Relaxed structures: YRh2Zn3

In YRh2Zn3, one Rh atom in 12 was replaced by Ru or Ag. All runs used one cell of 36 atoms, in which the atoms and the lattice relaxed.

YRh2Zn3 (P6/mmm), relaxed in r2SCAN+SOC:
{"group": "P6/mmm", "cell": {"a": 5.25, "c": 4.145}, "sites": [["Rh", "2c", "1/3", "2/3", 0], ["Y", "1a", 0, 0, 0], ["Zn", "3g", 0, 0.5, 0.5]]}

Ru substituting for Rh in YRh2Zn3 (P6/mmm), 1 in 12, relaxed in r2SCAN:
{"group": "P-62m", "cell": {"a": 9.088, "c": 8.3}, "sites": [["Rh", "1b", 0, 0, 0.5], ["Rh", "2c", "1/3", "2/3", 0], ["Rh", "2d", "1/3", "2/3", 0.5], ["Rh", "3f", 0, 0.3309, 0], ["Rh", "3g", 0, 0.3345, 0.5], ["Ru", "1a", 0, 0, 0], ["Y", "3f", 0, 0.6657, 0], ["Y", "3g", 0, 0.6674, 0.5], ["Zn", "6i", 0, 0.1665, 0.2508], ["Zn", "12l", 0.1661, 0.5005, 0.2498]]}

Ru substituting for Rh in YRh2Zn3 (P6/mmm), 1 in 12, relaxed in PBEsol:
{"group": "P-62m", "cell": {"a": 9.012, "c": 8.283}, "sites": [["Rh", "1b", 0, 0, 0.5], ["Rh", "2c", "1/3", "2/3", 0], ["Rh", "2d", "1/3", "2/3", 0.5], ["Rh", "3f", 0, 0.6699, 0], ["Rh", "3g", 0, 0.6655, 0.5], ["Ru", "1a", 0, 0, 0], ["Y", "3f", 0, 0.3351, 0], ["Y", "3g", 0, 0.3327, 0.5], ["Zn", "6i", 0, 0.8335, 0.2511], ["Zn", "12l", 0.1662, 0.6659, 0.2499]]}

Ru substituting for Rh in YRh2Zn3 (P6/mmm), 1 in 12, relaxed in r2SCAN+SOC:
{"group": "P-62m", "cell": {"a": 9.087, "c": 8.303}, "sites": [["Rh", "1b", 0, 0, 0.5], ["Rh", "2c", "1/3", "2/3", 0], ["Rh", "2d", "1/3", "2/3", 0.5], ["Rh", "3f", 0, 0.3308, 0], ["Rh", "3g", 0, 0.3345, 0.5], ["Ru", "1a", 0, 0, 0], ["Y", "3f", 0, 0.6657, 0], ["Y", "3g", 0, 0.6674, 0.5], ["Zn", "6i", 0, 0.1665, 0.2509], ["Zn", "12l", 0.1661, 0.5005, 0.2498]]}

Ru substituting for Rh in YRh2Zn3 (P6/mmm), 1 in 12, relaxed in HSE06:
{"group": "P-62m", "cell": {"a": 9.178, "c": 8.267}, "sites": [["Rh", "1b", 0, 0, 0.5], ["Rh", "2c", "1/3", "2/3", 0], ["Rh", "2d", "1/3", "2/3", 0.5], ["Rh", "3f", 0, 0.3325, 0], ["Rh", "3g", 0, 0.3344, 0.5], ["Ru", "1a", 0, 0, 0], ["Y", "3f", 0, 0.6686, 0], ["Y", "3g", 0, 0.6675, 0.5], ["Zn", "6i", 0, 0.1665, 0.2505], ["Zn", "12l", 0.166, 0.5007, 0.2496]]}

Ag substituting for Rh in YRh2Zn3 (P6/mmm), 1 in 12, relaxed in r2SCAN:
{"group": "P-62m", "cell": {"a": 9.095, "c": 8.35}, "sites": [["Ag", "1a", 0, 0, 0], ["Rh", "1b", 0, 0, 0.5], ["Rh", "2c", "1/3", "2/3", 0], ["Rh", "2d", "1/3", "2/3", 0.5], ["Rh", "3f", 0, 0.3247, 0], ["Rh", "3g", 0, 0.3386, 0.5], ["Y", "3f", 0, 0.6549, 0], ["Y", "3g", 0, 0.6661, 0.5], ["Zn", "6i", 0, 0.169, 0.2568], ["Zn", "12l", 0.1679, 0.4991, 0.2495]]}

Ag substituting for Rh in YRh2Zn3 (P6/mmm), 1 in 12, relaxed in PBEsol:
{"group": "P-62m", "cell": {"a": 9.024, "c": 8.321}, "sites": [["Ag", "1a", 0, 0, 0], ["Rh", "1b", 0, 0, 0.5], ["Rh", "2c", "1/3", "2/3", 0], ["Rh", "2d", "1/3", "2/3", 0.5], ["Rh", "3f", 0, 0.3252, 0], ["Rh", "3g", 0, 0.3382, 0.5], ["Y", "3f", 0, 0.6554, 0], ["Y", "3g", 0, 0.6663, 0.5], ["Zn", "6i", 0, 0.1687, 0.2562], ["Zn", "12l", 0.1678, 0.4991, 0.2494]]}

Ag substituting for Rh in YRh2Zn3 (P6/mmm), 1 in 12, relaxed in r2SCAN+SOC:
{"group": "P-62m", "cell": {"a": 9.092, "c": 8.352}, "sites": [["Ag", "1a", 0, 0, 0], ["Rh", "1b", 0, 0, 0.5], ["Rh", "2c", "1/3", "2/3", 0], ["Rh", "2d", "1/3", "2/3", 0.5], ["Rh", "3f", 0, 0.3245, 0], ["Rh", "3g", 0, 0.3385, 0.5], ["Y", "3f", 0, 0.6549, 0], ["Y", "3g", 0, 0.6661, 0.5], ["Zn", "6i", 0, 0.169, 0.2568], ["Zn", "12l", 0.1679, 0.4991, 0.2495]]}

Ag substituting for Rh in YRh2Zn3 (P6/mmm), 1 in 12, relaxed in HSE06:
{"group": "P-62m", "cell": {"a": 9.166, "c": 8.353}, "sites": [["Ag", "1a", 0, 0, 0], ["Rh", "1b", 0, 0, 0.5], ["Rh", "2c", "1/3", "2/3", 0], ["Rh", "2d", "1/3", "2/3", 0.5], ["Rh", "3f", 0, 0.3241, 0], ["Rh", "3g", 0, 0.3387, 0.5], ["Y", "3f", 0, 0.6535, 0], ["Y", "3g", 0, 0.6651, 0.5], ["Zn", "6i", 0, 0.1693, 0.2579], ["Zn", "12l", 0.168, 0.499, 0.2495]]}
